Crystal record: In4AsSb3 (Pc)

In4AsSb3 was derived from In4AsSb3 (I-42m; itself made from InSb by substitution) by rearranging the As and Sb atoms into a pattern of space group Pc.

The geometry is from r2SCAN (VASP, 450 eV cutoff) under symmetry constraints. Values from PBEsol (VASP) and the machine-learned potential PET-OMat-S follow a separate relaxation.

Computing times, on virtual CPUs of a shared Intel Xeon server
Method | k-points | One run
r2SCAN (VASP) | 4×4×3 | not given
r2SCAN (GPAW) | 4×4×3 | 57 min on 8 CPUs
PBEsol (VASP) | 4×4×3 | not given
HSE12s (VASP) | 2×2×2 | not given
HSE06 (VASP) | 2×2×2 | not given
PET-OMat-S | n/a | under 1 s on 1 CPU
One run is the wall time to compute the 16-atom cell from scratch, at fixed geometry with those k-points, plus any analysis of its bands, orbitals and charges, which differs between methods.

data_In4AsSb3
_symmetry_space_group_name_H-M 'Pc'
_symmetry_Int_Tables_number 7
_cell_length_a 7.89
_cell_length_b 9.134
_cell_length_c 7.88
_cell_angle_alpha 90
_cell_angle_beta 109.31
_cell_angle_gamma 90
loop_
_atom_site_label
_atom_site_fract_x
_atom_site_fract_y
_atom_site_fract_z
As1 0.499 0.6204 0.4999
Sb1 0.001 0.1295 0.0009
In1 0.8571 0.3761 0.1204
In2 0.3808 0.1377 0.1179
In3 0.3835 0.6143 0.1367
In4 0.8781 0.125 0.624
Sb2 0.0007 0.3786 0.4999
Sb3 0.4998 0.1276 0.5004

At 0 K, PET-OMat-S finds no imaginary vibration in a supercell of 64 atoms.

Formation energy (eV/atom): r2SCAN gives −0.268, PBEsol gives −0.093, PET-OMat-S gives −0.135
Volume per atom (Å³): r2SCAN gives 33.50, PBEsol gives 32.98, PET-OMat-S gives 34.73
Bulk modulus (GPa): PET-OMat-S gives 38

It has no band gap in r2SCAN.